Relaxed structures: ScZr2As

In ScZr2As, every Zr atom was replaced by Ti or Hf. Each began in the structure of ScZr2As, and the atoms and the lattice relaxed within its symmetry.

ScZr2As (Cmcm), relaxed in PBEsol (our DFT code):
{"group": "Cmcm", "cell": {"a": 3.589, "b": 10.467, "c": 8.644}, "sites": [["As", "4c", 0, 0.2311, 0.25], ["Sc", "4c", 0, 0.0632, 0.75], ["Zr", "8f", 0, 0.3633, 0.5404]]}

ScZr2As (Cmcm), relaxed in r2SCAN+D3(BJ) (our DFT code):
{"group": "Cmcm", "cell": {"a": 3.587, "b": 10.566, "c": 8.719}, "sites": [["As", "4c", 0, 0.2312, 0.25], ["Sc", "4c", 0, 0.0644, 0.75], ["Zr", "8f", 0, 0.3634, 0.5409]]}

ScZr2As (Cmcm), relaxed in OFR2 (VASP):
{"group": "Cmcm", "cell": {"a": 3.585, "b": 10.57, "c": 8.725}, "sites": [["As", "4c", 0, 0.2312, 0.25], ["Sc", "4c", 0, 0.0641, 0.75], ["Zr", "8f", 0, 0.3632, 0.5409]]}

ScZr2As (Cmcm), relaxed in HSE06 (our DFT code):
{"group": "Cmcm", "cell": {"a": 3.575, "b": 10.669, "c": 8.76}, "sites": [["As", "4c", 0, 0.2317, 0.25], ["Sc", "4c", 0, 0.0657, 0.75], ["Zr", "8f", 0, 0.3627, 0.541]]}

ScTi2As (Cmcm), spin-polarized, relaxed in PBEsol (our DFT code):
{"group": "Cmcm", "cell": {"a": 3.473, "b": 10.058, "c": 7.972}, "sites": [["As", "4c", 0, 0.2308, 0.25], ["Sc", "4c", 0, 0.0565, 0.75], ["Ti", "8f", 0, 0.3608, 0.5406]]}

ScTi2As (Cmcm), spin-polarized, relaxed in r2SCAN+D3(BJ) (our DFT code):
{"group": "Cmcm", "cell": {"a": 3.565, "b": 10.012, "c": 7.941}, "sites": [["As", "4c", 0, 0.232, 0.25], ["Sc", "4c", 0, 0.0557, 0.75], ["Ti", "8f", 0, 0.3585, 0.544]]}

ScTi2As (Cmcm), spin-polarized, relaxed in HSE06 (our DFT code):
{"group": "Cmcm", "cell": {"a": 3.575, "b": 10.038, "c": 8.028}, "sites": [["As", "4c", 0, 0.2323, 0.25], ["Sc", "4c", 0, 0.0554, 0.75], ["Ti", "8f", 0, 0.3559, 0.544]]}

ScHf2As (Cmcm), relaxed in PBEsol (our DFT code):
{"group": "Cmcm", "cell": {"a": 3.515, "b": 10.544, "c": 8.587}, "sites": [["As", "4c", 0, 0.2332, 0.25], ["Hf", "8f", 0, 0.3632, 0.5404], ["Sc", "4c", 0, 0.0612, 0.75]]}

ScHf2As (Cmcm), relaxed in r2SCAN+D3(BJ) (our DFT code):
{"group": "Cmcm", "cell": {"a": 3.533, "b": 10.611, "c": 8.602}, "sites": [["As", "4c", 0, 0.2329, 0.25], ["Hf", "8f", 0, 0.3629, 0.5409], ["Sc", "4c", 0, 0.0617, 0.75]]}

ScHf2As (Cmcm), relaxed in OFR2 (VASP):
{"group": "Cmcm", "cell": {"a": 3.522, "b": 10.586, "c": 8.616}, "sites": [["As", "4c", 0, 0.2324, 0.25], ["Hf", "8f", 0, 0.3629, 0.5405], ["Sc", "4c", 0, 0.0616, 0.75]]}

ScHf2As (Cmcm), relaxed in HSE06 (our DFT code):
{"group": "Cmcm", "cell": {"a": 3.546, "b": 10.777, "c": 8.627}, "sites": [["As", "4c", 0, 0.2345, 0.25], ["Hf", "8f", 0, 0.3623, 0.5418], ["Sc", "4c", 0, 0.0627, 0.75]]}

ScTi2As (Cmcm), held on the lattice of ScZr2As, relaxed in r2SCAN (our DFT code):
{"group": "Cmcm", "cell": {"a": 3.607, "b": 10.654, "c": 8.764}, "sites": [["As", "4c", 0, 0.229, 0.25], ["Sc", "4c", 0, 0.0606, 0.75], ["Ti", "8f", 0, 0.3565, 0.5417]]}

ScTi2As (Cmcm), held on the lattice of ScZr2As, relaxed in PBEsol (our DFT code):
{"group": "Cmcm", "cell": {"a": 3.589, "b": 10.467, "c": 8.644}, "sites": [["As", "4c", 0, 0.2292, 0.25], ["Sc", "4c", 0, 0.0594, 0.75], ["Ti", "8f", 0, 0.3569, 0.5407]]}

ScTi2As (Cmcm), held on the lattice of ScZr2As, relaxed in r2SCAN+D3(BJ) (our DFT code):
{"group": "Cmcm", "cell": {"a": 3.587, "b": 10.567, "c": 8.719}, "sites": [["As", "4c", 0, 0.2289, 0.25], ["Sc", "4c", 0, 0.0601, 0.75], ["Ti", "8f", 0, 0.3571, 0.5414]]}

ScTi2As (Cmcm), held on the lattice of ScZr2As, relaxed in OFR2 (VASP):
{"group": "Cmcm", "cell": {"a": 3.585, "b": 10.571, "c": 8.725}, "sites": [["As", "4c", 0, 0.2286, 0.25], ["Sc", "4c", 0, 0.0604, 0.75], ["Ti", "8f", 0, 0.357, 0.5412]]}

ScTi2As (Cmcm), held on the lattice of ScZr2As, relaxed in HSE06 (our DFT code):
{"group": "Cmcm", "cell": {"a": 3.575, "b": 10.668, "c": 8.76}, "sites": [["As", "4c", 0, 0.2287, 0.25], ["Sc", "4c", 0, 0.0614, 0.75], ["Ti", "8f", 0, 0.3562, 0.5413]]}
